Computed properties of TiTa2SnS8 (P2/m)

TiTa2SnS8 was derived from HfTa2VS8 (P2/m; itself made from HfS2 by substitution) by replacing Hf by Ti, then replacing V by Sn.

How was it computed?
We optimised the atoms and lattice with plane-wave r2SCAN+D3(BJ), keeping the symmetry. For comparison we relaxed it with the hybrid HSE06+D3(BJ) and rVV10.

Computing times, on virtual CPUs of a shared AMD EPYC server
Method | k-points | One run
r2SCAN+D3(BJ) | 6×10×3 | 1.9 min on 1 CPU
rVV10 | 6×10×3 | 72 s on 1 CPU
r2SCAN+D3(BJ)-ATM | 6×10×3 | 60 s on 1 CPU
HSE06+D3(BJ) | 6×10×3 | 69 s on 6 CPUs
One run is the wall time to compute the 12-atom cell from scratch, at fixed geometry with those k-points, plus any analysis of its bands, orbitals and charges, which differs between methods.

The formation energy's elemental references include the S8 molecule. HSE06+D3(BJ): In tests on layered crystals, this functional made a layer's own lattice about 1% too small, and put the layers about 3% too close. HSE06+D3(BJ) tends to make a metal's bands too wide and its moments too large, so a GGA is often nearer to measurement. The density of states is a broadened average over interpolated bands, and can be 20% or more from the value at the Fermi level itself.

Where are the atoms?
The crystal is monoclinic (P2/m). Its primitive cell in POSCAR format:
TiTa2SnS8
1.0
6.162 0 0.0309
0 3.4492 0
0.06 0 11.6442
S Sn Ti Ta
8 1 1 2
Direct
0.8334 0.5 0.3797
0.1833 0.5 0.1271
0.8167 0.5 0.8729
0.1666 0.5 0.6203
0.333 0 0.3768
0.6561 0 0.126
0.3439 0 0.874
0.667 0 0.6232
0 0 0
0 0 0.5
0.5 0.5 0
0.5 0.5 0.5

What is known of its stability?
At 0 K, rVV10 finds no imaginary vibration at the zone centre.

What does the calculation predict?
Formation energy (eV/atom): r2SCAN+D3(BJ) gives −1.132, HSE06+D3(BJ) gives −1.109, rVV10 gives −1.018
Volume per atom (Å³): r2SCAN+D3(BJ) gives 20.62, HSE06+D3(BJ) gives 19.25, rVV10 gives 21.30
Bulk modulus (GPa): r2SCAN+D3(BJ) gives 40, rVV10 gives 40
Density of states within 0.4 eV of E_F (states/eV per atom): r2SCAN+D3(BJ) gives 0.45, HSE06+D3(BJ) gives 0.32, rVV10 gives 0.49

It has no band gap in r2SCAN+D3(BJ), and the states at the Fermi level are mainly Ta d and Ti d. It has none in HSE06+D3(BJ) either.